Relaxed structures: BiInO3

Films of BiInO3 with (100) faces were cut to different thicknesses. Each has the bulk's composition, and bare surfaces. The in-plane lattice was held at the bulk's, and all atoms relaxed.

BiInO3 (Pna21), relaxed in r2SCAN+rVV10:
{"group": "Pna2_1", "cell": {"a": 5.963, "b": 5.601, "c": 8.336}, "sites": [["Bi", "4a", 0.0602, 0.0024, 0.4995], ["In", "4a", 0.0015, 0.5008, 0.723], ["O", "4a", 0.0449, 0.6137, 0.9652], ["O", "4a", 0.1663, 0.1605, 0.7314], ["O", "4a", 0.2035, 0.1942, 0.1456]]}

The (100) surface of BiInO3 (Pna21), 6.0 Å film, relaxed in HSE06:
20
Lattice="5.6081 0 0 0 8.5241 0 0 0 18.4719" pbc="T T F"
O 4.249 1.471 6.489
O 3.789 6.023 6.865
Bi 3.126 8.349 7.094
O 0.578 4.109 7.429
In 5.602 2.105 7.813
Bi 2.628 4.435 7.923
In 5.391 6.026 8.165
O 4.738 8.054 8.437
O 1.742 1.145 8.461
O 1.806 6.268 8.736
O 4.61 2.006 9.736
O 1.934 3.792 10.035
O 4.546 5.407 10.011
In 2.587 1.764 10.307
Bi 5.432 0.173 10.549
In 2.798 6.367 10.659
O 3.382 8.371 11.043
Bi 0.322 4.087 11.378
O 0.985 1.761 11.607
O 1.445 5.733 11.983

The (100) surface of BiInO3 (Pna21), 6.0 Å film, relaxed in PBEsol:
20
Lattice="5.6313 0 0 0 8.33 0 0 0 18.4719" pbc="T T F"
O 3.977 1.696 6.705
O 3.862 5.849 6.786
Bi 3.055 8.14 7.169
O 0.651 3.94 7.423
In 5.582 1.979 7.894
Bi 2.754 4.238 7.877
In 5.49 5.881 8.067
O 4.841 7.948 8.341
O 1.696 1.024 8.627
O 1.879 6.197 8.599
O 4.512 5.189 9.845
O 4.695 2.032 9.873
O 2.025 3.783 10.13
In 2.674 1.716 10.405
Bi 5.57 0.073 10.595
In 2.766 6.144 10.578
O 3.467 8.105 11.049
Bi 0.239 3.975 11.303
O 1.047 1.684 11.686
O 1.162 5.861 11.767

The (100) surface of BiInO3 (Pna21), 6.0 Å film, relaxed in r2SCAN:
20
Lattice="5.6247 0 0 0 8.4355 0 0 0 18.4719" pbc="T T F"
O 4.123 1.58 6.542
O 3.816 5.922 6.834
Bi 3.087 8.272 7.107
O 0.605 4.026 7.438
In 5.594 2.024 7.836
Bi 2.682 4.335 7.905
In 5.443 5.964 8.11
O 4.81 8.023 8.352
O 1.749 1.115 8.519
O 1.839 6.224 8.686
O 4.651 2.007 9.786
O 4.561 5.333 9.953
O 1.998 3.805 10.12
In 2.63 1.746 10.362
Bi 5.495 0.118 10.567
In 2.782 6.241 10.636
O 3.417 8.243 11.034
Bi 0.274 4.055 11.365
O 1.003 1.704 11.638
O 1.311 5.798 11.93

The (100) surface of BiInO3 (Pna21), 8.9 Å film, relaxed in HSE06:
30
Lattice="5.6081 0 0 0 8.5241 0 0 0 21.4532" pbc="T T F"
O 4.182 1.711 6.586
O 3.762 5.936 6.777
Bi 3.136 0.033 7.153
O 0.683 4.06 7.46
In 0.108 2.092 7.842
In 5.483 6.011 7.91
Bi 2.786 4.482 7.985
O 4.96 8.111 8.11
O 1.898 1.229 8.641
O 1.785 6.2 8.805
O 4.426 5.428 9.673
O 4.779 1.882 9.755
Bi 5.533 8.418 10.311
O 2.116 3.882 10.482
In 2.816 1.845 10.595
In 2.792 6.108 10.858
O 3.492 8.144 10.971
Bi 0.075 4.156 11.142
O 0.829 6.144 11.699
O 1.182 1.166 11.78
O 3.823 1.938 12.648
O 3.711 5.491 12.813
O 0.648 3.849 13.343
Bi 2.822 0.22 13.469
In 0.125 1.749 13.543
In 5.5 6.354 13.611
O 4.925 8.322 13.994
Bi 2.472 4.295 14.301
O 1.846 1.674 14.677
O 1.426 5.973 14.868

The (100) surface of BiInO3 (Pna21), 8.9 Å film, relaxed in PBEsol:
30
Lattice="5.6313 0 0 0 8.33 0 0 0 21.4532" pbc="T T F"
O 3.945 1.798 6.733
O 3.793 5.833 6.74
Bi 3.039 8.27 7.218
O 0.695 3.922 7.416
In 0.009 1.979 7.861
In 5.533 5.88 7.859
Bi 2.811 4.297 7.953
O 4.986 7.998 8.059
O 1.825 6.151 8.729
O 1.788 1.101 8.777
O 4.46 5.289 9.622
O 4.804 1.944 9.833
Bi 0.005 8.186 10.345
O 2.117 3.815 10.412
In 2.833 1.791 10.634
In 2.798 5.956 10.819
O 3.514 7.98 11.041
Bi 5.626 4.021 11.108
O 0.827 6.109 11.62
O 1.172 1.124 11.831
O 3.806 1.986 12.725
O 3.843 5.266 12.677
O 0.645 3.833 13.394
Bi 2.821 0.132 13.5
In 0.098 1.715 13.594
In 5.622 6.144 13.592
O 4.937 8.087 14.038
Bi 2.593 4.105 14.235
O 1.838 1.668 14.713
O 1.687 5.963 14.72

The (100) surface of BiInO3 (Pna21), 8.9 Å film, relaxed in r2SCAN:
30
Lattice="5.6247 0 0 0 8.4355 0 0 0 21.4532" pbc="T T F"
O 4.076 1.764 6.629
O 3.79 5.878 6.755
Bi 3.097 0.006 7.165
O 0.693 3.992 7.441
In 0.07 2.023 7.838
In 5.524 5.956 7.879
Bi 2.81 4.389 7.961
O 4.994 8.074 8.062
O 1.867 1.178 8.694
O 1.815 6.166 8.773
O 4.463 5.375 9.652
O 4.797 1.907 9.78
Bi 5.583 8.311 10.333
O 2.125 3.852 10.467
In 2.83 1.814 10.618
In 2.794 6.032 10.835
O 3.499 8.07 10.986
Bi 0.042 4.093 11.12
O 0.828 6.125 11.674
O 1.162 1.157 11.801
O 3.81 1.949 12.68
O 3.758 5.395 12.759
O 0.631 3.856 13.391
Bi 2.815 0.171 13.492
In 0.1 1.738 13.575
In 5.555 6.241 13.615
O 4.932 8.209 14.012
Bi 2.528 4.224 14.288
O 1.835 1.66 14.698
O 1.549 5.981 14.824

The (100) surface of BiInO3 (Pna21), 11.9 Å film, relaxed in HSE06:
40
Lattice="5.6081 0 0 0 8.5241 0 0 0 24.4345" pbc="T T F"
O 4.117 1.726 6.642
O 3.761 5.938 6.752
Bi 3.098 0.029 7.212
O 0.68 4.068 7.408
In 0.059 2.128 7.875
Bi 2.769 4.468 7.934
In 5.478 6.024 7.892
O 4.927 8.11 8.156
O 1.818 1.234 8.686
O 1.795 6.217 8.748
O 4.464 5.429 9.653
O 4.712 1.895 9.771
Bi 5.473 8.477 10.363
O 2.092 3.922 10.451
In 2.722 1.912 10.598
In 2.754 6.081 10.768
O 3.387 8.166 10.904
Bi 5.587 4.266 11.217
O 0.899 6.128 11.807
O 1.096 1.224 11.884
O 3.703 1.866 12.627
O 3.9 5.486 12.55
Bi 2.783 0.004 13.218
O 0.583 3.904 13.531
In 5.558 1.818 13.666
In 5.526 6.174 13.836
O 4.896 8.184 13.983
Bi 2.669 4.215 14.072
O 1.908 6.157 14.664
O 1.66 1.167 14.781
O 4.599 1.955 15.687
O 4.623 5.497 15.748
O 2.123 3.848 16.278
Bi 5.573 0.206 16.5
In 2.674 1.762 16.543
In 2.863 6.39 16.56
O 3.484 8.33 17.027
Bi 0.294 4.291 17.223
O 0.957 1.676 17.682
O 1.313 5.988 17.793

The (100) surface of BiInO3 (Pna21), 11.9 Å film, relaxed in PBEsol:
40
Lattice="5.6313 0 0 0 8.33 0 0 0 24.4345" pbc="T T F"
O 3.8 5.848 6.721
O 3.897 1.826 6.796
Bi 3.026 8.261 7.264
O 0.701 3.929 7.375
In 5.536 5.891 7.849
In 5.617 2.009 7.891
Bi 2.814 4.282 7.904
O 4.981 8.006 8.084
O 1.838 6.171 8.685
O 1.734 1.101 8.817
O 4.494 5.286 9.603
O 4.782 1.941 9.855
O 2.114 3.84 10.36
Bi 5.619 8.242 10.381
In 2.785 1.837 10.632
In 2.773 5.952 10.724
O 3.448 7.998 10.929
Bi 5.617 4.105 11.168
O 0.891 6.087 11.745
O 1.112 1.168 11.928
O 3.928 5.333 12.507
O 3.706 1.922 12.69
Bi 2.801 8.27 13.266
O 0.632 3.833 13.505
In 5.589 1.787 13.711
In 5.6 6.002 13.803
Bi 2.803 4.077 14.054
O 4.929 8.005 14.075
O 1.966 6.106 14.579
O 1.678 1.121 14.832
O 4.549 5.266 15.617
O 4.653 2.006 15.749
O 2.165 3.841 16.35
Bi 5.63 0.117 16.53
In 2.801 6.174 16.543
In 2.72 1.726 16.585
O 3.516 8.094 17.06
Bi 0.21 4.096 17.171
O 1.081 5.991 17.639
O 0.984 1.683 17.714

The (100) surface of BiInO3 (Pna21), 11.9 Å film, relaxed in r2SCAN:
40
Lattice="5.6247 0 0 0 8.4355 0 0 0 24.4345" pbc="T T F"
O 4.016 1.78 6.676
O 3.783 5.886 6.729
Bi 3.064 8.433 7.208
O 0.687 4.001 7.393
In 0.026 2.054 7.86
Bi 2.793 4.379 7.914
In 5.514 5.969 7.86
O 4.966 8.076 8.094
O 1.794 1.178 8.729
O 1.818 6.185 8.72
O 4.492 5.384 9.63
O 4.746 1.908 9.79
O 2.111 3.885 10.427
Bi 5.539 8.371 10.369
In 2.754 1.868 10.61
In 2.763 6.022 10.747
O 3.412 8.094 10.906
Bi 5.609 4.193 11.184
O 0.893 6.101 11.784
O 1.091 1.205 11.894
O 3.903 5.423 12.54
O 3.706 1.883 12.65
Bi 2.796 8.411 13.25
O 0.599 3.876 13.529
In 5.575 1.804 13.687
In 5.566 6.086 13.825
O 4.923 8.102 14.008
Bi 2.727 4.153 14.065
O 1.933 6.126 14.645
O 1.679 1.166 14.804
O 4.63 1.967 15.715
O 4.606 5.396 15.706
O 2.154 3.858 16.341
Bi 5.606 0.162 16.52
In 2.702 1.751 16.575
In 2.839 6.272 16.575
O 3.499 8.218 17.042
Bi 0.252 4.215 17.226
O 0.971 1.668 17.705
O 1.204 5.997 17.759

The (100) surface of BiInO3 (Pna21), 11.9 Å film, relaxed in r2SCAN+rVV10:
40
Lattice="5.6014 0 0 0 8.3363 0 0 0 24.4345" pbc="T T F"
O 3.928 1.807 6.721
O 3.776 5.804 6.726
Bi 3.016 8.315 7.222
O 0.699 3.939 7.387
In 0.006 2.007 7.866
Bi 2.801 4.29 7.911
In 5.508 5.904 7.852
O 4.945 8.007 8.07
O 1.829 6.141 8.711
O 1.775 1.141 8.759
O 4.493 5.327 9.629
O 4.741 1.915 9.807
O 2.096 3.841 10.417
Bi 5.55 8.251 10.38
In 2.756 1.838 10.622
In 2.749 5.954 10.734
O 3.415 8.005 10.91
Bi 5.579 4.116 11.172
O 0.882 6.063 11.774
O 1.074 1.189 11.899
O 3.874 5.357 12.536
O 3.682 1.895 12.66
Bi 2.778 8.284 13.263
O 0.614 3.837 13.524
In 5.55 1.786 13.701
In 5.557 6.006 13.812
O 4.896 8.009 14.018
Bi 2.75 4.082 14.054
O 1.94 6.084 14.628
O 1.692 1.159 14.806
O 4.629 1.973 15.724
O 4.575 5.309 15.675
O 2.144 3.839 16.365
Bi 0 0.122 16.523
In 2.707 1.736 16.583
In 2.807 6.175 16.569
O 3.5 8.107 17.047
Bi 0.215 4.147 17.212
O 0.975 1.636 17.709
O 1.127 5.975 17.714
